Relaxed structures: Ge2Bi2Te5

In Ge2Bi2Te5, one Te atom in 20 (site 10 of 10) was replaced by As or Br. All runs used one cell of 36 atoms, in which the atoms and the lattice relaxed.

Ge2Bi2Te5 (P1), relaxed in PBEsol:
36
Lattice="-6.8159 -0.0893 -6.8396 -6.651 6.0368 6.7707 6.8021 6.1983 -6.7613" pbc="T T T"
Ge -1.313 6.079 -10.672
Te 1.411 6.058 -9.621
Te -2.614 6.51 -8.193
Te -6.651 6.106 -6.798
Te -6.623 12.026 -6.753
Bi -0.04 5.979 -6.739
Te -3.941 9.151 -5.599
Te -3.875 3.105 -5.543
Ge -4.173 5.934 -5.472
Te 2.934 6.248 -5.504
Te -8.066 9.21 -4.206
Te -8.165 2.908 -4.056
Bi -8.128 5.995 -3.954
Te -1.356 6.052 -4.017
Ge -1.306 3.024 -3.872
Bi -1.319 9.139 -3.915
Bi -5.288 2.847 -2.878
Bi -5.34 8.966 -2.882
Te 1.418 3.004 -2.82
Te -5.22 5.989 -2.756
Bi 1.521 5.991 -2.839
Te 1.589 9.133 -2.717
Te -2.607 3.456 -1.393
Te -9.372 6.43 -1.243
Te -2.563 9.574 -1.204
Te -6.644 3.052 0.003
Ge -6.945 5.933 0.013
Te -6.616 8.971 0.048
Bi -0.033 2.924 0.061
Ge -0.136 9.076 0.052
Ge -10.935 5.745 1.204
Te -3.935 6.097 1.201
Ge -4.126 8.889 1.243
Ge -4.166 2.879 1.328
Te -8.059 6.156 2.594
Bi -5.333 5.912 3.919

As substituting for Te (site 10 of 10) in Ge2Bi2Te5 (P1), 1 in 20, relaxed in PBEsol:
36
Lattice="-6.8002 -0.1092 -6.7856 -6.6708 5.9776 6.7706 6.8503 6.1572 -6.752" pbc="T T T"
Ge -1.238 6.095 -10.632
Te 1.509 6.023 -9.575
Te -2.529 6.593 -8.171
Bi -0.003 5.913 -6.725
Te -6.571 6.064 -6.738
Te -6.533 11.925 -6.714
Te -3.82 3.075 -5.47
Te 3.002 6.186 -5.484
Te -3.871 9.08 -5.541
Ge -4.127 5.886 -5.381
As -8.209 2.821 -4.168
Te -8.046 9.127 -4.122
Te -1.297 5.963 -4.004
Bi -8.105 5.711 -3.929
Bi -1.277 9.061 -3.857
Ge -1.397 2.988 -3.833
Bi -5.627 2.83 -3.011
Te 1.477 2.971 -2.792
Bi 1.587 5.929 -2.822
Bi -5.345 8.882 -2.836
Te -5.142 5.909 -2.698
Te 1.654 9.055 -2.66
Te -2.695 3.259 -1.389
Te -9.322 6.339 -1.235
Te -2.527 9.538 -1.184
Te -6.569 2.99 0.044
Ge -6.916 5.838 0.025
Bi -0.209 3 0.105
Te -6.58 8.855 0.081
Ge -0.139 9.088 0.117
Ge -10.92 5.715 1.241
Te -3.894 6.025 1.209
Ge -4.13 2.833 1.431
Ge -4.13 8.821 1.353
Te -8.036 6.059 2.575
Bi -5.321 5.87 3.93

Br substituting for Te (site 10 of 10) in Ge2Bi2Te5 (P1), 1 in 20, relaxed in PBEsol:
36
Lattice="-6.8039 -0.0756 -6.8397 -6.6467 6.1222 6.7651 6.7366 6.1777 -6.7199" pbc="T T T"
Ge -1.357 6.129 -10.609
Te 1.309 6.159 -9.575
Te -2.664 6.54 -8.165
Bi -6.63 2.851 -6.849
Te -6.75 6.165 -6.782
Te -6.698 12.114 -6.706
Bi -0.064 5.984 -6.649
Te -3.903 3.166 -5.573
Te -4.028 9.222 -5.581
Ge -4.242 6.047 -5.469
Te 2.824 6.241 -5.481
Te -8.113 9.264 -4.163
Br -8.075 2.95 -4.128
Te -1.441 6.012 -3.967
Bi -8.15 6.183 -3.95
Ge -1.221 2.923 -3.872
Bi -1.343 9.06 -3.917
Bi -5.359 9.141 -2.851
Bi -5.15 2.999 -2.805
Te 1.408 2.957 -2.761
Bi 1.506 6.047 -2.767
Te -5.296 6.138 -2.761
Te 1.486 9.12 -2.682
Te -2.635 3.353 -1.371
Te -9.387 6.399 -1.222
Te -2.604 9.637 -1.172
Te -6.679 3.096 0.004
Ge -6.929 6.022 0.075
Te -6.684 9.033 0.082
Ge -0.117 9.119 0.066
Ge -4.115 8.917 1.113
Ge -10.946 5.852 1.221
Te -3.995 6.139 1.198
Ge -4.191 2.91 1.259
Te -8.079 6.196 2.638
Bi -5.336 5.969 3.954
